Crystal record: Mn8Co4SiGe3 (P-43m)

This crystal was built from Mn2CoGe (F-43m) by replacing 25% of the Ge by Si in an ordered pattern.

How was it computed?
Structure relaxed by r2SCAN in the program VASP. Relaxed separately: PBEsol (VASP) and the machine-learned potential PET-OMat-S.

Computing times, on virtual CPUs of a shared Intel Xeon server
Method | k-points | One run
r2SCAN (VASP) | 6×6×6 | not given
PBEsol (VASP) | 6×6×6 | not given
PET-OMat-S | n/a | under 1 s on 1 CPU
PBEsol+DMFT (w2dynamics) | 6×6×6 | 9.3 min on 16 CPUs
One run is the wall time to compute the 16-atom cell from scratch, at fixed geometry with those k-points, plus any analysis of its bands, orbitals and charges, which differs between methods. DMFT's k-points and times are for primitive cells, which can have fewer atoms, and one run covers its bands and all the iterations of its loop.

r2SCAN tends to overstate a metal's moments. The formation energy's elemental references include antiferromagnetic fcc Mn. The spins were started parallel, and another order may lie lower.

Where are the atoms?
The crystal is cubic (P-43m). Its primitive cell in fractional coordinates:
a, b, c = 5.925, 5.925, 5.925 Å; α, β, γ = 90°, 90°, 90°
Mn 0.996 0.004 0.004
Mn 0.996 0.496 0.496
Mn 0.504 0.004 0.496
Mn 0.504 0.496 0.004
Mn 0.25 0.75 0.75
Mn 0.25 0.25 0.25
Mn 0.75 0.75 0.25
Mn 0.75 0.25 0.75
Co 0.5049 0.4951 0.4951
Co 0.5049 0.0049 0.0049
Co 0.9951 0.4951 0.0049
Co 0.9951 0.0049 0.4951
Si 0.75 0.25 0.25
Ge 0.75 0.75 0.75
Ge 0.25 0.25 0.75
Ge 0.25 0.75 0.25

What is known of its stability?
At 0 K, PET-OMat-S finds no imaginary vibration at the zone centre. Its r2SCAN energy of mixing from Mn2CoGe and Mn2CoSi in the F-43m structure is +36 meV/atom.

What does the calculation predict?
Property | r2SCAN | PBEsol | PET-OMat-S
Formation energy (eV/atom) | −0.114 | −0.255 | −0.246
Spin moment per atom (μB) | 2.22 | 0.75 | n/a
Volume per atom (Å³) | 13.00 | 11.11 | 11.63
Bulk modulus (GPa) | n/a | n/a | 207

It has no band gap in r2SCAN, and the states at the Fermi level are mainly Mn d. Dynamical mean-field theory (PBEsol+DMFT in w2dynamics; U = 7.3 eV and J = 0.88 eV on Co d; U = 6 eV and J = 0.76 eV on Mn d) describes the paramagnet at 600 K. Such results depend on U and J. The paramagnet is a bad metal, in which d electrons of Mn scatter too strongly to form quasiparticles, so it has no mass enhancement. It has unscreened d moments of up to 3.4 μB.